Computed properties of Mn2Co5Pt (P4mm)

This crystal was modelled from Mn2Fe5Pt (P4mm; itself made from MnFe3 by substitution) by replacing Fe by Co.

Structure relaxed by PBEsol in the program GPAW. Relaxed separately: the machine-learned potential PET-OMat-S and r2SCAN (VASP).

Computing times, on virtual CPUs of a shared Intel Xeon server
Method | k-points | One run
PBEsol (GPAW) | 12×12×3 | 8.1 min on 8 CPUs
r2SCAN (VASP) | 12×12×3 | not given
MS-PBEl (VASP) | 12×12×3 | not given
PET-OMat-S | n/a | under 1 s on 1 CPU
PBEsol+DMFT (w2dynamics) | 16×16×4 | not given
One run is the wall time to compute the 8-atom cell from scratch, at fixed geometry with those k-points, plus any analysis of its bands, orbitals and charges, which differs between methods. DMFT's k-points and times are for primitive cells, which can have fewer atoms, and one run covers its bands and all the iterations of its loop.

The formation energy's elemental references include antiferromagnetic fcc Mn. The spins were started parallel, and another order may lie lower. The k-mesh alone can make changes of about 3% in the density of states, so its trend here is hardly resolved.

data_Mn2Co5Pt
_symmetry_space_group_name_H-M 'P4mm'
_symmetry_Int_Tables_number 99
_cell_length_a 2.733
_cell_length_b 2.733
_cell_length_c 12.546
_cell_angle_alpha 90
_cell_angle_beta 90
_cell_angle_gamma 90
loop_
_atom_site_label
_atom_site_fract_x
_atom_site_fract_y
_atom_site_fract_z
Mn1 0.5 0.5 0.2578
Mn2 0.5 0.5 0.7313
Co1 0 0 0.3746
Co2 0 0 0.1382
Co3 0.5 0.5 0.0237
Co4 0 0 0.6035
Co5 0.5 0.5 0.4913
Pt1 0 0 0.8796

Method | Formation energy (eV/atom) | Spin moment per atom (μB) | Volume per atom (Å³) | Bulk modulus (GPa)
PBEsol | 0.058 | 1.89 | 11.71 | n/a
PET-OMat-S | −0.020 | n/a | 12.15 | 163
r2SCAN | −0.182 | 2.14 | 12.26 | n/a

It has no band gap in PBEsol, and the states at the Fermi level are mainly Co d and Mn d. Dynamical mean-field theory (PBEsol+DMFT in w2dynamics; U = 7.3 eV and J = 0.88 eV on Co d; U = 6 eV and J = 0.76 eV on Mn d) describes the paramagnet at 600 K. Such results depend on U and J. The paramagnet is a metal whose carriers scatter off the localised d electrons of Mn, so no mass enhancement is given. It has unscreened d moments of up to 3.5 μB.

At 0 K, PET-OMat-S finds it unstable, with imaginary vibration in a supercell of 32 atoms (down to 64i cm⁻¹). In PBEsol it is unstable against its elements.